Monoclinic Mo2GeSi3 from first principles

This crystal was modelled from Ti2GeSi3 (C2; itself made from TiSi2 by substitution) by replacing Ti by Mo.

We optimised the atoms and lattice with plane-wave r2SCAN in our DFT code, keeping the symmetry. For comparison we relaxed it with PBEsol (our DFT code).

Computing times, on virtual CPUs of a shared AMD EPYC server
Method | k-points | One run
r2SCAN (our DFT code) | 10×10×9 | 99 s on 1 CPU
PBEsol (our DFT code) | 10×10×9 | 85 s on 1 CPU
r2SCAN+rVV10 (VASP) | 10×10×9 | not given
HSE06 (our DFT code) | 8×8×7 | 94 s on 4 CPUs
HSE03+SOC (our DFT code) | 8×8×7 | 7.9 min on 12 CPUs
One run is the wall time to compute the 6-atom cell from scratch, at fixed geometry with those k-points, plus any analysis of its bands, orbitals and charges, which differs between methods.

The plasma energy is the unscreened one, from the bands' slopes on the Fermi surface, which was sampled on a fine grid of its own, and not on the k-mesh. It is not the plasmon's energy, which is shifted by transitions between bands. Among metals that have been measured, Drude fits to optical data mostly come within 10% of such values for simple and noble metals. They are up to about 40% lower for transition metals and their compounds, and lower still for strongly correlated ones. The mean over directions is a root mean square. The product ρλ of resistivity and mean free path follows from the Fermi surface alone, which was sampled on a fine grid of its own, and not on the k-mesh. It assumes one mean free path λ for all electrons, and gives neither ρ nor λ by itself. The smaller it is, the less resistivity a thin film's or wire's surfaces add. As a guide to real films it is rough: among metals that have been measured, fits to resistivity against thickness match it for some, and are larger for most, at times tenfold. The mean over directions is a harmonic one.

{"space_group": "C2 (No. 5)", "abc_angstrom": [4.63, 8.128, 4.953], "angles": [90, 117.73, 90], "sites": [["Si", "2a", 0, 0.1624, 0], ["Si", "2a", 0, 0.834, 0], ["Si", "2b", 0, 0.5871, 0.5], ["Mo", "2a", 0, 0.5028, 0], ["Mo", "2b", 0, 0.2505, 0.5], ["Ge", "2b", 0, 0.9133, 0.5]]}

At 0 K, the machine-learned potential MACE-MPA-0 finds no imaginary vibration in a supercell of 48 atoms.

Property | Method and value
Formation energy (eV/atom) | r2SCAN gives −0.261, PBEsol gives −0.409
Volume per atom (Å³) | r2SCAN gives 13.75, PBEsol gives 13.63
Drude plasma energy (mean over directions), in eV | r2SCAN gives 1.77, PBEsol gives 1.98
Resistivity times mean free path, ρλ (mean over directions), in 10⁻¹⁶ Ω m² | r2SCAN gives 58.1, PBEsol gives 43.6

It has no band gap in r2SCAN, and the states at the Fermi level are mainly Mo d. It has none in HSE06 or HSE03+SOC either.